Relaxed structures: Mg7Au

In Mg7Au, one Mg atom in 56 (next to 12 Mg) was replaced by Li, Mn or Pb. All runs used one cell of 64 atoms, in which the atoms and the lattice relaxed.

Li substituting for Mg (next to 12 Mg) in Mg7Au (Fm-3m), 1 in 56, relaxed in r2SCAN:
{"group": "Fm-3m", "cell": {"a": 17.408}, "sites": [["Au", "8c", 0.25, 0.25, 0.25], ["Au", "24e", 0, 0, 0.2476], ["Li", "4a", 0, 0, 0], ["Mg", "4b", 0, 0, 0.5], ["Mg", "24d", 0, 0.25, 0.25], ["Mg", "48h", 0, 0.1244, 0.1244], ["Mg", "48i", 0, 0.125, 0.375], ["Mg", "96k", 0.1251, 0.1251, 0.2499]]}

Li substituting for Mg (next to 12 Mg) in Mg7Au (Fm-3m), 1 in 56, relaxed in PBEsol:
{"group": "Fm-3m", "cell": {"a": 17.39}, "sites": [["Au", "8c", 0.25, 0.25, 0.25], ["Au", "24e", 0, 0, 0.2474], ["Li", "4a", 0, 0, 0], ["Mg", "4b", 0, 0, 0.5], ["Mg", "24d", 0, 0.25, 0.25], ["Mg", "48h", 0, 0.1243, 0.1243], ["Mg", "48i", 0, 0.125, 0.375], ["Mg", "96k", 0.125, 0.125, 0.2499]]}

Mn substituting for Mg (next to 12 Mg) in Mg7Au (Fm-3m), 1 in 56, spin-polarized, relaxed in r2SCAN:
{"group": "Fm-3m", "cell": {"a": 17.396}, "sites": [["Au", "8c", 0.25, 0.25, 0.25], ["Au", "24e", 0, 0, 0.2499], ["Mg", "4b", 0, 0, 0.5], ["Mg", "24d", 0, 0.25, 0.25], ["Mg", "48h", 0, 0.1223, 0.1223], ["Mg", "48i", 0, 0.1248, 0.3752], ["Mg", "96k", 0.1248, 0.1248, 0.2497], ["Mn", "4a", 0, 0, 0]]}

Mn substituting for Mg (next to 12 Mg) in Mg7Au (Fm-3m), 1 in 56, spin-polarized, relaxed in PBEsol:
{"group": "Fm-3m", "cell": {"a": 17.348}, "sites": [["Au", "8c", 0.25, 0.25, 0.25], ["Au", "24e", 0, 0, 0.2493], ["Mg", "4b", 0, 0, 0.5], ["Mg", "24d", 0, 0.25, 0.25], ["Mg", "48h", 0, 0.1214, 0.1214], ["Mg", "48i", 0, 0.1247, 0.3753], ["Mg", "96k", 0.1247, 0.1247, 0.2496], ["Mn", "4a", 0, 0, 0]]}

Pb substituting for Mg (next to 12 Mg) in Mg7Au (Fm-3m), 1 in 56, relaxed in r2SCAN:
{"group": "Fm-3m", "cell": {"a": 17.444}, "sites": [["Au", "8c", 0.25, 0.25, 0.25], ["Au", "24e", 0, 0, 0.2478], ["Mg", "4b", 0, 0, 0.5], ["Mg", "24d", 0, 0.25, 0.25], ["Mg", "48h", 0, 0.1259, 0.1259], ["Mg", "48i", 0, 0.1253, 0.3747], ["Mg", "96k", 0.125, 0.125, 0.2498], ["Pb", "4a", 0, 0, 0]]}

Pb substituting for Mg (next to 12 Mg) in Mg7Au (Fm-3m), 1 in 56, relaxed in PBEsol:
{"group": "Fm-3m", "cell": {"a": 17.424}, "sites": [["Au", "8c", 0.25, 0.25, 0.25], ["Au", "24e", 0, 0, 0.2475], ["Mg", "4b", 0, 0, 0.5], ["Mg", "24d", 0, 0.25, 0.25], ["Mg", "48h", 0, 0.1259, 0.1259], ["Mg", "48i", 0, 0.1253, 0.3747], ["Mg", "96k", 0.125, 0.125, 0.2498], ["Pb", "4a", 0, 0, 0]]}
